Ba4PtSI2 (P2/m)

The starting structure is a calculated one from the Alexandria database (agm004814395).

The geometry is from r2SCAN (VASP, 520 eV cutoff) under symmetry constraints. Single-point runs followed with the hybrid HSE06 (VASP). Values from PBEsol (VASP) and the machine-learned potential MACE-MPA-0 follow a separate relaxation.

Computing times, on virtual CPUs of a shared Intel Xeon server
Method | k-points | One run
r2SCAN (VASP) | 5×8×5 | not given
r2SCAN (GPAW) | 5×8×5 | 5 min on 8 CPUs
PBEsol (VASP) | 5×8×5 | not given
mBEEF (VASP) | 5×8×5 | not given
HSE06 (VASP) | 4×8×4 | not given
MACE-MPA-0 | n/a | under 1 s on 1 CPU
One run is the wall time to compute the 8-atom cell from scratch, at fixed geometry with those k-points, plus any analysis of its bands, orbitals and charges, which differs between methods. HSE06 (VASP) takes its exact exchange from every second k-point along each axis.

The formation energy's elemental references include the I2 molecule and the S8 molecule. HSE06 tends to make a metal's bands too wide and its moments too large, so a GGA is often nearer to measurement. The density of states is a broadened average over interpolated bands, and can be 20% or more from the value at the Fermi level itself.

Property | r2SCAN | HSE06 | PBEsol | MACE-MPA-0
Formation energy (eV/atom) | −1.727 | n/a | −1.527 | −1.484
Volume per atom (Å³) | 39.33 | n/a | 36.95 | 39.71
Bulk modulus (GPa) | n/a | n/a | n/a | 20
Density of states at E_F (states/eV per atom) | 0.66 | 0.41 | 0.80 | n/a

It has no band gap in r2SCAN, and the states at the Fermi level are mainly Ba d and Pt p. It has none in HSE06 either.

At 0 K, MACE-MPA-0 finds no imaginary vibration in a supercell of 64 atoms.

data_Ba4PtSI2
_symmetry_space_group_name_H-M 'P2/m'
_symmetry_Int_Tables_number 10
_cell_length_a 8.086
_cell_length_b 4.616
_cell_length_c 8.763
_cell_angle_alpha 90
_cell_angle_beta 105.84
_cell_angle_gamma 90
loop_
_atom_site_label
_atom_site_fract_x
_atom_site_fract_y
_atom_site_fract_z
S1 0.5 0.5 0
I1 0 0.5 0.5
I2 0.5 0 0.5
Ba1 0.7481 0 0.1951
Ba2 0.2345 0.5 0.2043
Pt1 0 0 0